Tetragonal BaCaLa from first principles

The starting structure is a calculated one from the Alexandria database (agm001065528).

Our DFT code relaxed the cell in r2SCAN, with our DFT code's soft PAW datasets, plane waves to 500 eV, Gaussian smearing of 0.1 eV. That geometry also served for the hybrid HSE06 (our DFT code). A copy was also relaxed with PBEsol (our DFT code) and the machine-learned potential PET-OMat-S.

Computing times, on virtual CPUs of a shared AMD EPYC server
Method | k-points | One run
r2SCAN (our DFT code) | 9×9×2 | 49 s on 1 CPU
r2SCAN (VASP) | 9×9×2 | not given
PBEsol (our DFT code) | 9×9×2 | 26 s on 1 CPU
r2SCAN+SOC (our DFT code) | 9×9×2 | 61 s on 2 CPUs
HSE06 (our DFT code) | 9×9×2 | 66 s on 6 CPUs
PET-OMat-S | n/a | under 1 s on 1 CPU
One run is the wall time to compute the 6-atom cell from scratch, at fixed geometry with those k-points, plus any analysis of its bands, orbitals and charges, which differs between methods.

HSE06 tends to make a metal's bands too wide and its moments too large, so a GGA is often nearer to measurement. The density of states is a broadened average over interpolated bands, and can be 20% or more from the value at the Fermi level itself.

The crystal is tetragonal (P4/nmm). Its primitive cell in JSON:
{"lattice_angstrom": [[4.0278, 0.0, 0.0], [0.0, 4.0278, 0.0], [0.0, 0.0, 17.7141]], "species": ["Ca", "Ca", "Ba", "Ba", "La", "La"], "fractional": [[0.0, 0.0, 0.7149], [0.5, 0.5, 0.2851], [0.0, 0.0, 0.1038], [0.5, 0.5, 0.8962], [0.0, 0.0, 0.4366], [0.5, 0.5, 0.5634]]}

Formation energy (eV/atom): r2SCAN gives 0.054, PBEsol gives 0.058, PET-OMat-S gives 0.049
Volume per atom (Å³): r2SCAN gives 47.90, PBEsol gives 43.46, PET-OMat-S gives 46.65
Bulk modulus (GPa): PET-OMat-S gives 15
Density of states at E_F (states/eV per atom): r2SCAN gives 1.32, HSE06 gives 1.09, PBEsol gives 1.41
Highest phonon at Γ (cm⁻¹): PBEsol gives 136, PET-OMat-S gives 136

It has no band gap in r2SCAN. It has none in HSE06 either.

At 0 K, PBEsol finds almost no stiffness against one strain. In r2SCAN it is unstable against its elements.